Relaxed structures: Sn4S5Se3

A uniaxial stress strained a sheet of Sn4S5Se3 in its plane, at right angles to a shortest lattice vector. Positive strain is tensile. The atoms and the rest of the lattice relaxed, so that the only stress is the imposed one.

A sheet of Sn4S5Se3, relaxed in LDA (GPAW):
12
Lattice="6.3533 -3.6681 0 0 7.3361 0 0 0 16.0877" pbc="T T F"
S 3.177 -1.834 6.516
S 0 0 6.527
S 3.177 1.834 6.516
S 0 3.668 6.516
Sn 4.236 0 7.962
Sn 1.064 1.843 7.973
Sn 4.226 3.668 7.973
Sn 1.064 5.494 7.973
S 2.118 3.668 9.413
Se 5.291 -1.828 9.576
Se 2.125 0 9.576
Se 5.291 1.828 9.576

A sheet of Sn4S5Se3, -1% uniaxial strain in its plane, at right angles to a shortest lattice vector, relaxed in LDA (GPAW):
12
Lattice="6.2898 -3.6776 0 0 7.3552 0 0 0 16.0877" pbc="T T F"
S 3.148 -1.839 6.512
S 0.003 0 6.522
S 3.148 1.839 6.512
S 0.002 3.678 6.511
Sn 4.193 0 7.961
Sn 1.054 1.848 7.973
Sn 4.186 3.678 7.974
Sn 1.054 5.507 7.973
S 2.094 3.678 9.417
Se 5.235 -1.831 9.58
Se 2.1 0 9.58
Se 5.235 1.831 9.58

A sheet of Sn4S5Se3, -0.5% uniaxial strain in its plane, at right angles to a shortest lattice vector, relaxed in LDA (GPAW):
12
Lattice="6.3216 -3.6727 0 0 7.3454 0 0 0 16.0877" pbc="T T F"
S 3.162 -1.836 6.514
S 0.001 0 6.524
S 3.162 1.836 6.514
S 0.001 3.673 6.513
Sn 4.214 0 7.962
Sn 1.059 1.845 7.973
Sn 4.206 3.673 7.973
Sn 1.059 5.5 7.973
S 2.106 3.673 9.415
Se 5.263 -1.83 9.578
Se 2.112 0 9.578
Se 5.263 1.83 9.578

A sheet of Sn4S5Se3, +0.5% uniaxial strain in its plane, at right angles to a shortest lattice vector, relaxed in LDA (GPAW):
12
Lattice="6.3851 -3.6636 0 0 7.3272 0 0 0 16.0877" pbc="T T F"
S 6.384 -3.664 6.529
S 3.192 -1.831 6.518
S 6.384 0 6.519
S 3.192 1.831 6.518
Sn 4.257 0 7.962
Sn 1.069 1.84 7.973
Sn 4.246 3.664 7.972
Sn 1.069 5.487 7.973
S 2.129 3.664 9.41
Se 5.319 -1.826 9.573
Se 2.137 0 9.573
Se 5.319 1.826 9.573

A sheet of Sn4S5Se3, +1% uniaxial strain in its plane, at right angles to a shortest lattice vector, relaxed in LDA (GPAW):
12
Lattice="6.4169 -3.6594 0 0 7.3188 0 0 0 16.0877" pbc="T T F"
S 3.207 -1.829 6.521
S 6.415 0 6.522
S 3.207 1.829 6.521
S 6.415 3.659 6.532
Sn 4.278 0 7.963
Sn 1.074 1.838 7.973
Sn 4.266 3.659 7.972
Sn 1.074 5.481 7.973
S 2.14 3.659 9.408
Se 5.346 -1.824 9.57
Se 2.15 0 9.571
Se 5.346 1.824 9.57

A sheet of Sn4S5Se3, +1% uniaxial strain in its plane, at right angles to a shortest lattice vector, other dimensions held, relaxed in LDA (GPAW):
12
Lattice="6.4169 -3.6681 0 0 7.3362 0 0 0 16.0877" pbc="T T F"
S 6.416 -3.668 6.533
S 3.207 -1.833 6.522
S 6.415 0 6.523
S 3.207 1.833 6.522
Sn 4.278 0 7.963
Sn 1.074 1.842 7.973
Sn 4.266 3.668 7.972
Sn 1.074 5.494 7.973
S 2.14 3.668 9.406
Se 5.346 -1.829 9.569
Se 2.149 0 9.569
Se 5.346 1.829 9.569
